Relaxed structures: LiNO3

A uniaxial stress strained LiNO3 along [1-100]. Positive strain is tensile. The atoms and the rest of the lattice relaxed, so that the only stress is the imposed one.

LiNO3 (R-3c), +0.5% uniaxial strain along [1-100], relaxed in PBEsol (VASP):
{"group": "C2/c", "cell": {"a": 8.161, "b": 4.682, "c": 5.653, "beta": 118.69}, "sites": [["Li", "4d", 0.25, 0.25, 0.5], ["N", "4e", 0, 0.2501, 0.75], ["O", "4e", 0, 0.0191, 0.25], ["O", "8f", 0.1339, 0.3846, 0.7503]]}

LiNO3 (R-3c), +1% uniaxial strain along [1-100], relaxed in PBEsol (VASP):
{"group": "C2/c", "cell": {"a": 8.202, "b": 4.676, "c": 5.653, "beta": 118.79}, "sites": [["Li", "4d", 0.25, 0.25, 0.5], ["N", "4e", 0, 0.2502, 0.75], ["O", "4e", 0, 0.0194, 0.25], ["O", "8f", 0.1334, 0.3847, 0.7507]]}

LiNO3 (R-3c), +1.5% uniaxial strain along [1-100], relaxed in PBEsol (VASP):
{"group": "C2/c", "cell": {"a": 8.242, "b": 4.67, "c": 5.655, "beta": 118.89}, "sites": [["Li", "4d", 0.25, 0.25, 0.5], ["N", "4e", 0, 0.2503, 0.75], ["O", "4e", 0, 0.0197, 0.25], ["O", "8f", 0.1329, 0.3849, 0.751]]}

LiNO3 (R-3c), +1.5% uniaxial strain along [1-100], other dimensions held, relaxed in PBEsol (VASP):
{"group": "C2/c", "cell": {"a": 8.242, "b": 4.688, "c": 5.673, "beta": 118.97}, "sites": [["Li", "4d", 0.25, 0.25, 0.5], ["N", "4e", 0, 0.2503, 0.75], ["O", "4e", 0, 0.0187, 0.25], ["O", "8f", 0.1329, 0.3844, 0.7509]]}
